Computed properties of CrMoC2 (P-6m2)

CrMoC2 was built from TaMoC2 (P-6m2; itself made from MoP by substitution) by replacing Ta by Cr.

How was it computed?
The geometry is from PBEsol (VASP, 520 eV cutoff) under symmetry constraints. Values from the machine-learned potential MACE-MPA-0 follow a separate relaxation.

Computing times, on virtual CPUs of a shared server
Method | k-points | One run
PBEsol (VASP) | 15×15×7 | 32 s on 1 CPU
r2SCAN (VASP) | 15×15×7 | 1.9 min on 1 CPU
MACE-MPA-0 | n/a | under 1 s on 1 CPU
One run is the wall time to compute the 4-atom cell from scratch, at fixed geometry with those k-points, plus any analysis of its bands, orbitals and charges, which differs between methods.

The properties listed below are for a state with no moment on Cr. The formation energy's elemental references include diamond-cubic C. The plasma energy is the unscreened one, from the bands' slopes on the Fermi surface, which was sampled on a fine grid of its own, and not on the k-mesh. It is not the plasmon's energy, which is shifted by transitions between bands. Among metals that have been measured, Drude fits to optical data mostly come within 10% of such values for simple and noble metals. They are up to about 40% lower for transition metals and their compounds, and lower still for strongly correlated ones. The mean over directions is a root mean square. The product ρλ of resistivity and mean free path follows from the Fermi surface alone, which was sampled on a fine grid of its own, and not on the k-mesh. It assumes one mean free path λ for all electrons, and gives neither ρ nor λ by itself. The smaller it is, the less resistivity a thin film's or wire's surfaces add. As a guide to real films it is rough: among metals that have been measured, fits to resistivity against thickness match it for some, and are larger for most, at times tenfold. The mean over directions is a harmonic one, and can be far from the value in any one direction: here the values in the basal plane and along c differ by a factor of up to 1.9.

Where are the atoms?
The crystal is hexagonal (P-6m2). Its primitive cell in fractional coordinates:
a, b, c = 2.806, 2.806, 5.387 Å; α, β, γ = 90°, 90°, 120°
C 0.3333 0.6667 0.2667
C 0.3333 0.6667 0.7333
Mo 0 0 0
Cr 0 0 0.5

What is known of its stability?
At 0 K, PBEsol finds no imaginary vibration at the zone centre.

What does the calculation predict?
Property | PBEsol | MACE-MPA-0
Formation energy (eV/atom) | −0.118 | 0.021
Volume per atom (Å³) | 9.18 | 9.45
Drude plasma energy (mean over directions), in eV | 3.98 | n/a
Resistivity times mean free path, ρλ (mean over directions), in 10⁻¹⁶ Ω m² | 15.0 | n/a

It has no band gap in PBEsol, and the states at the Fermi level are mainly Cr d and Mo d.